Relaxed structures: WMoSe4

Biaxial strain was applied to WMoSe4 in the (0001) plane. Positive strain is tensile. The atoms and the rest of the lattice relaxed, so that the only stress is the imposed one.

WMoSe4 (P-6m2), -1.2% biaxial strain in the (0001) plane, relaxed in rev-vdW-DF2 (VASP):
{"group": "P-6m2", "cell": {"a": 3.263, "c": 13.133}, "sites": [["Mo", "1a", 0, 0, 0], ["Se", "2g", 0, 0, 0.3704], ["Se", "2h", "1/3", "2/3", 0.1288], ["W", "1d", "1/3", "2/3", 0.5]]}

WMoSe4 (P-6m2), -2.4% biaxial strain in the (0001) plane, relaxed in rev-vdW-DF2 (VASP):
{"group": "P-6m2", "cell": {"a": 3.223, "c": 13.21}, "sites": [["Mo", "1a", 0, 0, 0], ["Se", "2g", 0, 0, 0.37], ["Se", "2h", "1/3", "2/3", 0.1292], ["W", "1d", "1/3", "2/3", 0.5]]}

WMoSe4 (P-6m2), -3.6% biaxial strain in the (0001) plane, relaxed in rev-vdW-DF2 (VASP):
{"group": "P-6m2", "cell": {"a": 3.184, "c": 13.289}, "sites": [["Mo", "1a", 0, 0, 0], ["Se", "2g", 0, 0, 0.3695], ["Se", "2h", "1/3", "2/3", 0.1295], ["W", "1d", "1/3", "2/3", 0.5]]}

WMoSe4 (P-6m2), -3.6% biaxial strain in the (0001) plane, other dimensions held, relaxed in rev-vdW-DF2 (VASP):
{"group": "P-6m2", "cell": {"a": 3.184, "c": 13.061}, "sites": [["Mo", "1a", 0, 0, 0], ["Se", "2g", 0, 0, 0.3675], ["Se", "2h", "1/3", "2/3", 0.1316], ["W", "1d", "1/3", "2/3", 0.5]]}
